Relaxed structures: Hf6InGaN

In Hf6InGaN, every In atom was replaced by Al, Sc or Tl. Each began in the structure of Hf6InGaN, and the atoms and the lattice relaxed within its symmetry.

Hf6AlGaN (F-43m), relaxed in PBEsol (VASP):
{"group": "F-43m", "cell": {"a": 8.651}, "sites": [["Al", "4c", 0.25, 0.25, 0.25], ["Ga", "4d", 0.25, 0.25, 0.75], ["Hf", "24f", 0, 0, 0.2548], ["N", "4a", 0, 0, 0]]}

Hf6ScGaN (F-43m), relaxed in PBEsol (VASP):
{"group": "F-43m", "cell": {"a": 8.774}, "sites": [["Ga", "4d", 0.25, 0.25, 0.75], ["Hf", "24f", 0, 0, 0.2534], ["N", "4a", 0, 0, 0], ["Sc", "4c", 0.25, 0.25, 0.25]]}

Hf6TlGaN (F-43m), relaxed in PBEsol (VASP):
{"group": "F-43m", "cell": {"a": 8.73}, "sites": [["Ga", "4d", 0.25, 0.25, 0.75], ["Hf", "24f", 0, 0, 0.2549], ["N", "4a", 0, 0, 0], ["Tl", "4c", 0.25, 0.25, 0.25]]}

Hf6AlGaN (F-43m), held on the lattice of Hf6InGaN, relaxed in r2SCAN (VASP):
{"group": "F-43m", "cell": {"a": 8.779}, "sites": [["Al", "4c", 0.25, 0.25, 0.25], ["Ga", "4d", 0.25, 0.25, 0.75], ["Hf", "24f", 0, 0, 0.2549], ["N", "4a", 0, 0, 0]]}

Hf6AlGaN (F-43m), held on the lattice of Hf6InGaN, relaxed in PBEsol (VASP):
{"group": "F-43m", "cell": {"a": 8.72}, "sites": [["Al", "4c", 0.25, 0.25, 0.25], ["Ga", "4d", 0.25, 0.25, 0.75], ["Hf", "24f", 0, 0, 0.2546], ["N", "4a", 0, 0, 0]]}
